Relaxed structures: Ni2Al5

One point defect at a time was put into Ni2Al5: Al vacancy (next to 8 Al and 5 Ni); Al vacancy (next to 10 Al and 2 Ni); Al-on-Ni antisite. The perfect cell has 28 atoms. Its lattice was held, and the atoms relaxed.

A neutral Al vacancy (next to 8 Al and 5 Ni) in Ni2Al5 (C2/m), 28-atom cell, relaxed in PBEsol (VASP):
27
Lattice="-0.9658 3.8644 5.5294 -0.9658 -3.8644 5.5294 9.0446 0 -0.0859" pbc="T T T"
Al 4.375 0 0.005
Al 1.472 0 0.995
Ni 4.824 0 2.416
Ni 7.439 -2.088 3.164
Ni 2.457 0 3.183
Ni 7.439 2.088 3.164
Al -0.02 0 3.379
Al 4.813 -2.079 3.827
Al 4.813 2.079 3.827
Al 6.548 0 4.163
Al 1.933 -1.892 4.512
Al 1.933 1.892 4.512
Al 3.841 0 5.381
Al 8.046 -1.857 5.485
Al 8.046 1.857 5.485
Al 0.734 0 6.408
Al 5.225 -2.227 6.665
Al 5.225 2.227 6.665
Al 6.851 0 7.037
Al 2.366 -1.955 7.233
Al 2.366 1.955 7.233
Ni -0.081 -1.813 7.844
Ni 4.472 0 7.785
Ni -0.081 1.813 7.844
Ni 1.893 0 8.67
Al -0.763 0 9.358
Al 5.588 0 10.15

A neutral Al vacancy (next to 10 Al and 2 Ni) in Ni2Al5 (C2/m), 28-atom cell, relaxed in PBEsol (VASP):
{"group": "C2/m", "cell": {"a": 11.226, "b": 7.729, "c": 9.045, "beta": 100.45}, "sites": [["Al", "2d", 0, 0.5, 0.5], ["Al", "4g", 0, 0.2522, 0], ["Al", "4i", 0.0864, 0, 0.1913], ["Al", "4i", 0.0948, 0.5, 0.1925], ["Al", "4i", 0.1464, 0.5, 0.8849], ["Al", "4i", 0.1606, 0, 0.9054], ["Al", "8j", 0.091, 0.225, 0.6786], ["Al", "8j", 0.1522, 0.2368, 0.4], ["Ni", "4i", 0.2097, 0.5, 0.6397], ["Ni", "4i", 0.2286, 0, 0.6227], ["Ni", "8j", 0.2125, 0.2457, 0.131]]}

A neutral Al-on-Ni antisite in Ni2Al5 (C2/m), 28-atom cell, relaxed in PBEsol (VASP):
28
Lattice="-0.9658 3.8644 5.5294 -0.9658 -3.8644 5.5294 9.0446 0 -0.0859" pbc="T T T"
Al 4.483 0 -0.02
Al 1.609 0 0.745
Al 8.002 0 1.633
Ni 4.967 0 2.336
Ni 7.472 -1.95 3.125
Al 2.67 0 3.076
Ni 7.472 1.95 3.125
Al 4.784 -2.032 3.815
Al 4.784 2.032 3.815
Al 0.118 0 3.961
Al 6.479 0 4.301
Al 1.911 -1.995 4.563
Al 1.911 1.995 4.563
Al 3.747 0 5.447
Al 7.983 -1.898 5.514
Al 7.983 1.898 5.514
Al 5.13 -2.06 6.579
Al 0.517 0 6.615
Al 5.13 2.06 6.579
Al 2.423 -1.807 7.135
Al 6.694 0 7.071
Al 2.423 1.807 7.135
Ni 4.308 0 7.782
Ni -0.044 -2.078 7.876
Ni -0.044 2.078 7.876
Ni 1.84 0 8.696
Al -0.769 0 9.199
Al 5.607 0 9.953
